Relaxed structures: LaMnZn2

A uniaxial stress strained LaMnZn2 along [100]. Positive strain is tensile. Indices refer to the conventional cell of the ordered crystal (P4/mmm). The atoms and the rest of the lattice relaxed, so that the only stress is the imposed one.

LaMnZn2 (P4/mmm), spin-polarized, unstable to distortion according to a learned potential, relaxed in PBEsol (VASP):
{"group": "P4/mmm", "cell": {"a": 3.197, "c": 7.17}, "sites": [["La", "1b", 0, 0, 0.5], ["Mn", "1a", 0, 0, 0], ["Zn", "2h", 0.5, 0.5, 0.1839]]}

LaMnZn2 (P4/mmm), -1% uniaxial strain along [100], spin-polarized, relaxed in PBEsol (VASP):
{"group": "Pmmm", "cell": {"a": 3.164, "b": 3.22, "c": 7.179}, "sites": [["La", "1c", 0, 0, 0.5], ["Mn", "1a", 0, 0, 0], ["Zn", "2t", 0.5, 0.5, 0.1839]]}

LaMnZn2 (P4/mmm), -2% uniaxial strain along [100], spin-polarized, relaxed in PBEsol (VASP):
{"group": "Pmmm", "cell": {"a": 3.133, "b": 3.25, "c": 7.176}, "sites": [["La", "1c", 0, 0, 0.5], ["Mn", "1a", 0, 0, 0], ["Zn", "2t", 0.5, 0.5, 0.1839]]}

LaMnZn2 (P4/mmm), -3% uniaxial strain along [100], spin-polarized, relaxed in PBEsol (VASP):
{"group": "Pmmm", "cell": {"a": 3.101, "b": 3.281, "c": 7.173}, "sites": [["La", "1c", 0, 0, 0.5], ["Mn", "1a", 0, 0, 0], ["Zn", "2t", 0.5, 0.5, 0.1838]]}

LaMnZn2 (P4/mmm), -3% uniaxial strain along [100], other dimensions held, spin-polarized, relaxed in PBEsol (VASP):
{"group": "Pmmm", "cell": {"a": 3.101, "b": 3.196, "c": 7.17}, "sites": [["La", "1c", 0, 0, 0.5], ["Mn", "1a", 0, 0, 0], ["Zn", "2t", 0.5, 0.5, 0.1846]]}
